Relaxed structures: PdNiSi

In PdNiSi, one Ni atom in 9 was replaced by Fe or Pt. All runs used one cell of 27 atoms, in which the atoms and the lattice relaxed.

Fe substituting for Ni in PdNiSi (P31m), 1 in 9, spin-polarized, relaxed in PBE:
27
Lattice="6.1287 -0.0125 3.5552 -3.0752 5.3014 3.5552 -3.053 -5.288 3.5544" pbc="T T T"
Si -0.009 -0.016 1.779
Ni 1.55 -0.021 3.549
Ni -0.793 1.331 3.549
Si 0.019 -3.516 3.57
Si -3.054 -1.742 3.57
Fe -0.77 -1.334 3.561
Si -0.006 -0.01 5.331
Pd 3.65 -0.005 5.311
Pd 1.225 2.122 5.327
Pd -1.829 3.158 5.311
Pd -1.83 -3.169 5.352
Pd 1.258 -2.134 5.355
Pd -2.477 0.022 5.355
Ni 2.309 -3.957 7.116
Si 0.013 -3.531 7.103
Si -3.064 -1.754 7.103
Ni -0.773 -1.339 7.11
Ni -4.581 0.021 7.116
Ni 1.543 0.003 7.112
Ni -0.769 1.337 7.112
Si 3.056 1.755 7.101
Si -0.008 3.524 7.101
Ni 2.284 3.956 7.101
Pd 1.233 -2.124 8.885
Pd -2.456 0.006 8.885
Si 0.005 0.009 8.889
Pd 1.233 2.135 8.876

Pt substituting for Ni in PdNiSi (P31m), 1 in 9, relaxed in PBE:
27
Lattice="6.157 0.0242 3.5516 -3.0575 5.3442 3.5516 -3.0996 -5.3686 3.5518" pbc="T T T"
Si 0.008 0.013 1.74
Pt -0.805 -1.395 3.549
Si 3.076 -1.77 3.575
Ni 1.574 0.024 3.555
Ni -0.767 1.375 3.555
Si -3.071 1.779 3.575
Pd 3.665 0.101 5.295
Pd 1.251 2.167 5.339
Pd -1.745 3.225 5.295
Pd -1.884 -3.263 5.367
Pd 1.288 -2.117 5.358
Si 0.026 0.045 5.361
Pd -2.478 0.057 5.358
Ni 2.274 -4.007 7.085
Si -0.021 -3.563 7.078
Si -3.076 -1.8 7.078
Si 3.002 -1.798 7.114
Ni -0.783 -1.357 7.092
Ni -4.607 -0.034 7.085
Ni 1.564 0.001 7.116
Ni -0.781 1.355 7.116
Si -3.059 1.701 7.114
Ni 2.314 4.007 7.112
Pd 1.212 2.099 8.828
Pd 1.206 -2.158 8.88
Pd -2.472 -0.035 8.88
Si -0.014 -0.024 8.875
